Computed properties of Ca3SrS (Pm-3m)

This crystal was modelled from Ca3PbO (Pm-3m) by replacing Pb by Ge, then replacing O by S, then replacing Ge by Sr.

We optimised the atoms and lattice with plane-wave PBE in VASP, keeping the symmetry. For comparison we relaxed it with the machine-learned potential PET-OMAD-S.

Computing times, on virtual CPUs of a shared server
Method | k-points | One run
PBE (VASP) | 7×7×7 | 61 s on 1 CPU
PET-OMAD-S | n/a | under 1 s on 1 CPU
One run is the wall time to compute the 5-atom cell from scratch, at fixed geometry with those k-points, plus any analysis of its bands, orbitals and charges, which differs between methods.

The density of states is a broadened average over interpolated bands, and can be 20% or more from the value at the Fermi level itself. The orbitals' densities at the program's own Fermi level add up to more than the PBE density of states. Two such values in three are over 10% too low, and some by half. The formation energy's elemental references include the S8 molecule.

The crystal is cubic (Pm-3m). Its primitive cell in POSCAR format:
Ca3SrS
1.0
5.723 0 0
0 5.723 0
0 0 5.723
S Ca Sr
1 3 1
Direct
0.5 0.5 0.5
0.5 0 0.5
0 0.5 0.5
0.5 0.5 0
0 0 0

At 0 K, PET-OMAD-S finds no imaginary vibration in a supercell of 40 atoms.

Property | PBE | PET-OMAD-S
Formation energy (eV/atom) | −0.696 | −0.740
Volume per atom (Å³) | 37.49 | 35.85
Bulk modulus (GPa) | 25 | 24
Density of states at E_F (states/eV per atom) | 0.62 | n/a
Shear modulus (GPa) | 15 | 12

It has no band gap in PBE, and the states at the Fermi level are mainly Ca d and Sr d.